Relaxed structures: InGa2AlP4

In InGa2AlP4, one In atom in 4 was replaced by Mg, Zn or Cd. All runs used one cell of 32 atoms, in which the atoms and the lattice relaxed.

Mg substituting for In in InGa2AlP4 (Pmm2), 1 in 4, relaxed in r2SCAN (our DFT code):
{"group": "Fmm2", "cell": {"a": 7.776, "b": 15.703, "c": 22.546}, "sites": [["Al", "16e", 0.2478, 0.1254, 0.1297], ["Ga", "4a", 0, 0, 0.25], ["Ga", "4a", 0, 0, 0.7504], ["Ga", "8c", 0, 0.25, 0.25], ["Ga", "16e", 0.2492, 0.1245, 0.3704], ["In", "4a", 0, 0, 0.4996], ["In", "8c", 0, 0.2479, 0.0015], ["Mg", "4a", 0, 0, 0.002], ["P", "8b", 0.25, 0.25, 0.1899], ["P", "8b", 0.25, 0.25, 0.4292], ["P", "8c", 0, 0.1228, 0.0706], ["P", "8c", 0, 0.1249, 0.5703], ["P", "8c", 0, 0.1253, 0.3094], ["P", "8c", 0, 0.1254, 0.8098], ["P", "8d", 0.245, 0, 0.9284], ["P", "8d", 0.2494, 0, 0.6898]]}

Mg substituting for In in InGa2AlP4 (Pmm2), 1 in 4, relaxed in PBEsol (our DFT code):
{"group": "Fmm2", "cell": {"a": 7.758, "b": 15.664, "c": 22.469}, "sites": [["Al", "16e", 0.248, 0.1254, 0.1297], ["Ga", "4a", 0, 0, 0.25], ["Ga", "4a", 0, 0, 0.7506], ["Ga", "8c", 0, 0.2499, 0.25], ["Ga", "16e", 0.249, 0.1246, 0.3705], ["In", "4a", 0, 0, 0.4993], ["In", "8c", 0, 0.248, 0.0014], ["Mg", "4a", 0, 0, 0.0017], ["P", "8b", 0.25, 0.25, 0.1901], ["P", "8b", 0.25, 0.25, 0.4293], ["P", "8c", 0, 0.1228, 0.0704], ["P", "8c", 0, 0.1248, 0.5699], ["P", "8c", 0, 0.1253, 0.3094], ["P", "8c", 0, 0.1254, 0.8099], ["P", "8d", 0.2451, 0, 0.9283], ["P", "8d", 0.2493, 0, 0.6899]]}

Mg substituting for In in InGa2AlP4 (Pmm2), 1 in 4, relaxed in HSE06 (our DFT code):
{"group": "Fmm2", "cell": {"a": 7.803, "b": 15.693, "c": 22.549}, "sites": [["Al", "16e", 0.248, 0.1254, 0.1295], ["Ga", "4a", 0, 0, 0.2497], ["Ga", "4a", 0, 0, 0.7502], ["Ga", "8c", 0, 0.25, 0.2497], ["Ga", "16e", 0.2491, 0.1247, 0.3705], ["In", "4a", 0, 0, 0.4997], ["In", "8c", 0, 0.2479, 0.001], ["Mg", "4a", 0, 0, 0.002], ["P", "8b", 0.25, 0.25, 0.1898], ["P", "8b", 0.25, 0.25, 0.4299], ["P", "8c", 0, 0.1231, 0.0708], ["P", "8c", 0, 0.1251, 0.5703], ["P", "8c", 0, 0.1252, 0.3095], ["P", "8c", 0, 0.1253, 0.81], ["P", "8d", 0.2454, 0, 0.9287], ["P", "8d", 0.2493, 0, 0.6896]]}

Mg substituting for In in InGa2AlP4 (Pmm2), 1 in 4, relaxed in LDA (CP2K):
{"group": "Fmm2", "cell": {"a": 7.71, "b": 15.559, "c": 22.312}, "sites": [["Al", "16e", 0.2481, 0.1255, 0.1297], ["Ga", "4a", 0, 0, 0.25], ["Ga", "4a", 0, 0, 0.7505], ["Ga", "8c", 0, 0.2499, 0.25], ["Ga", "16e", 0.249, 0.1246, 0.3705], ["In", "4a", 0, 0, 0.4994], ["In", "8c", 0, 0.2481, 0.0013], ["Mg", "4a", 0, 0, 0.0019], ["P", "8b", 0.25, 0.25, 0.19], ["P", "8b", 0.25, 0.25, 0.4293], ["P", "8c", 0, 0.1232, 0.0708], ["P", "8c", 0, 0.1248, 0.5702], ["P", "8c", 0, 0.1253, 0.3094], ["P", "8c", 0, 0.1254, 0.8099], ["P", "8d", 0.2457, 0, 0.9283], ["P", "8d", 0.2493, 0, 0.6897]]}

Zn substituting for In in InGa2AlP4 (Pmm2), 1 in 4, relaxed in r2SCAN (our DFT code):
{"group": "Fmm2", "cell": {"a": 7.771, "b": 15.667, "c": 22.337}, "sites": [["Al", "16e", 0.2462, 0.1245, 0.1285], ["Ga", "4a", 0, 0, 0.2504], ["Ga", "4a", 0, 0, 0.7501], ["Ga", "8c", 0, 0.2499, 0.2501], ["Ga", "16e", 0.2489, 0.1233, 0.8717], ["In", "4a", 0, 0, 0.4995], ["In", "8c", 0, 0.2469, 0.0012], ["P", "8b", 0.25, 0.25, 0.1891], ["P", "8b", 0.25, 0.25, 0.4292], ["P", "8c", 0, 0.1176, 0.067], ["P", "8c", 0, 0.1245, 0.3106], ["P", "8c", 0, 0.1251, 0.81], ["P", "8c", 0, 0.1254, 0.5701], ["P", "8d", 0.2357, 0, 0.9322], ["P", "8d", 0.2499, 0, 0.1896], ["Zn", "4a", 0, 0, 0.0014]]}

Zn substituting for In in InGa2AlP4 (Pmm2), 1 in 4, relaxed in PBEsol (our DFT code):
{"group": "Fmm2", "cell": {"a": 7.746, "b": 15.627, "c": 22.255}, "sites": [["Al", "16e", 0.2458, 0.1245, 0.1284], ["Ga", "4a", 0, 0, 0.2505], ["Ga", "4a", 0, 0, 0.7503], ["Ga", "8c", 0, 0.2499, 0.2502], ["Ga", "16e", 0.249, 0.1231, 0.8718], ["In", "4a", 0, 0, 0.4991], ["In", "8c", 0, 0.247, 0.0014], ["P", "8b", 0.25, 0.25, 0.1891], ["P", "8b", 0.25, 0.25, 0.4293], ["P", "8c", 0, 0.117, 0.0664], ["P", "8c", 0, 0.1245, 0.3107], ["P", "8c", 0, 0.1251, 0.8101], ["P", "8c", 0, 0.1252, 0.5698], ["P", "8d", 0.2349, 0, 0.9325], ["P", "8d", 0.2499, 0, 0.1896], ["Zn", "4a", 0, 0, 0.0009]]}

Zn substituting for In in InGa2AlP4 (Pmm2), 1 in 4, relaxed in HSE06 (our DFT code):
{"group": "Fmm2", "cell": {"a": 7.787, "b": 15.663, "c": 22.4}, "sites": [["Al", "16e", 0.2465, 0.1246, 0.1285], ["Ga", "4a", 0, 0, 0.25], ["Ga", "4a", 0, 0, 0.7499], ["Ga", "8c", 0, 0.2499, 0.2498], ["Ga", "16e", 0.2492, 0.1238, 0.8715], ["In", "4a", 0, 0, 0.4998], ["In", "8c", 0, 0.2471, 0.0009], ["P", "8b", 0.25, 0.25, 0.189], ["P", "8b", 0.25, 0.25, 0.4299], ["P", "8c", 0, 0.1186, 0.0676], ["P", "8c", 0, 0.1246, 0.3106], ["P", "8c", 0, 0.1251, 0.81], ["P", "8c", 0, 0.1255, 0.5701], ["P", "8d", 0.2368, 0, 0.9319], ["P", "8d", 0.2499, 0, 0.6894], ["Zn", "4a", 0, 0, 0.002]]}

Zn substituting for In in InGa2AlP4 (Pmm2), 1 in 4, relaxed in LDA (CP2K):
{"group": "Fmm2", "cell": {"a": 7.696, "b": 15.521, "c": 22.1}, "sites": [["Al", "16e", 0.2458, 0.1245, 0.1284], ["Ga", "4a", 0, 0, 0.2504], ["Ga", "4a", 0, 0, 0.7502], ["Ga", "8c", 0, 0.2499, 0.2502], ["Ga", "16e", 0.249, 0.1231, 0.8718], ["In", "4a", 0, 0, 0.4991], ["In", "8c", 0, 0.2471, 0.0014], ["P", "8b", 0.25, 0.25, 0.1889], ["P", "8b", 0.25, 0.25, 0.4293], ["P", "8c", 0, 0.1169, 0.0665], ["P", "8c", 0, 0.1245, 0.3107], ["P", "8c", 0, 0.1251, 0.81], ["P", "8c", 0, 0.1252, 0.57], ["P", "8d", 0.2346, 0, 0.9327], ["P", "8d", 0.2499, 0, 0.1895], ["Zn", "4a", 0, 0, 0.001]]}

Cd substituting for In in InGa2AlP4 (Pmm2), 1 in 4, relaxed in r2SCAN (our DFT code):
{"group": "Fmm2", "cell": {"a": 7.798, "b": 15.711, "c": 22.527}, "sites": [["Al", "16e", 0.2484, 0.1254, 0.1299], ["Cd", "4a", 0, 0, 0.0012], ["Ga", "4a", 0, 0, 0.25], ["Ga", "4a", 0, 0, 0.7504], ["Ga", "8c", 0, 0.25, 0.75], ["Ga", "16e", 0.2491, 0.125, 0.3701], ["In", "4a", 0, 0, 0.5006], ["In", "8c", 0, 0.2484, 0.0008], ["P", "8b", 0.25, 0.25, 0.1902], ["P", "8b", 0.25, 0.25, 0.4293], ["P", "8c", 0, 0.1246, 0.0712], ["P", "8c", 0, 0.1252, 0.5705], ["P", "8c", 0, 0.1252, 0.8099], ["P", "8c", 0, 0.1253, 0.3094], ["P", "8d", 0.2491, 0, 0.9278], ["P", "8d", 0.2495, 0, 0.6898]]}

Cd substituting for In in InGa2AlP4 (Pmm2), 1 in 4, relaxed in PBEsol (our DFT code):
{"group": "Fmm2", "cell": {"a": 7.775, "b": 15.672, "c": 22.438}, "sites": [["Al", "16e", 0.2483, 0.1254, 0.1298], ["Cd", "4a", 0, 0, 0.001], ["Ga", "4a", 0, 0, 0.25], ["Ga", "4a", 0, 0, 0.7505], ["Ga", "8c", 0, 0.25, 0.7501], ["Ga", "16e", 0.2491, 0.1249, 0.3703], ["In", "4a", 0, 0, 0.5003], ["In", "8c", 0, 0.2484, 0.0008], ["P", "8b", 0.25, 0.25, 0.1902], ["P", "8b", 0.25, 0.25, 0.4294], ["P", "8c", 0, 0.1241, 0.0706], ["P", "8c", 0, 0.1251, 0.5702], ["P", "8c", 0, 0.1252, 0.81], ["P", "8c", 0, 0.1253, 0.3095], ["P", "8d", 0.2479, 0, 0.9283], ["P", "8d", 0.2495, 0, 0.6899]]}

Cd substituting for In in InGa2AlP4 (Pmm2), 1 in 4, relaxed in HSE06 (our DFT code):
{"group": "Fmm2", "cell": {"a": 7.815, "b": 15.706, "c": 22.564}, "sites": [["Al", "16e", 0.2486, 0.1254, 0.1297], ["Cd", "4a", 0, 0, 0.0014], ["Ga", "4a", 0, 0, 0.2497], ["Ga", "4a", 0, 0, 0.7501], ["Ga", "8c", 0, 0.25, 0.7498], ["Ga", "16e", 0.249, 0.1251, 0.3701], ["In", "4a", 0, 0, 0.5005], ["In", "8c", 0, 0.2484, 0.0006], ["P", "8b", 0.25, 0.25, 0.19], ["P", "8b", 0.25, 0.25, 0.4299], ["P", "8c", 0, 0.125, 0.0714], ["P", "8c", 0, 0.1252, 0.5705], ["P", "8c", 0, 0.1252, 0.81], ["P", "8c", 0, 0.1253, 0.3094], ["P", "8d", 0.2493, 0, 0.9282], ["P", "8d", 0.2495, 0, 0.6896]]}

Cd substituting for In in InGa2AlP4 (Pmm2), 1 in 4, relaxed in LDA (CP2K):
{"group": "Fmm2", "cell": {"a": 7.724, "b": 15.566, "c": 22.287}, "sites": [["Al", "16e", 0.2483, 0.1254, 0.1298], ["Cd", "4a", 0, 0, 0.0012], ["Ga", "4a", 0, 0, 0.25], ["Ga", "4a", 0, 0, 0.7504], ["Ga", "8c", 0, 0.25, 0.75], ["Ga", "16e", 0.2491, 0.1249, 0.3703], ["In", "4a", 0, 0, 0.5004], ["In", "8c", 0, 0.2485, 0.0008], ["P", "8b", 0.25, 0.25, 0.19], ["P", "8b", 0.25, 0.25, 0.4294], ["P", "8c", 0, 0.1243, 0.0708], ["P", "8c", 0, 0.1251, 0.5704], ["P", "8c", 0, 0.1252, 0.81], ["P", "8c", 0, 0.1253, 0.3095], ["P", "8d", 0.2481, 0, 0.9283], ["P", "8d", 0.2495, 0, 0.6897]]}
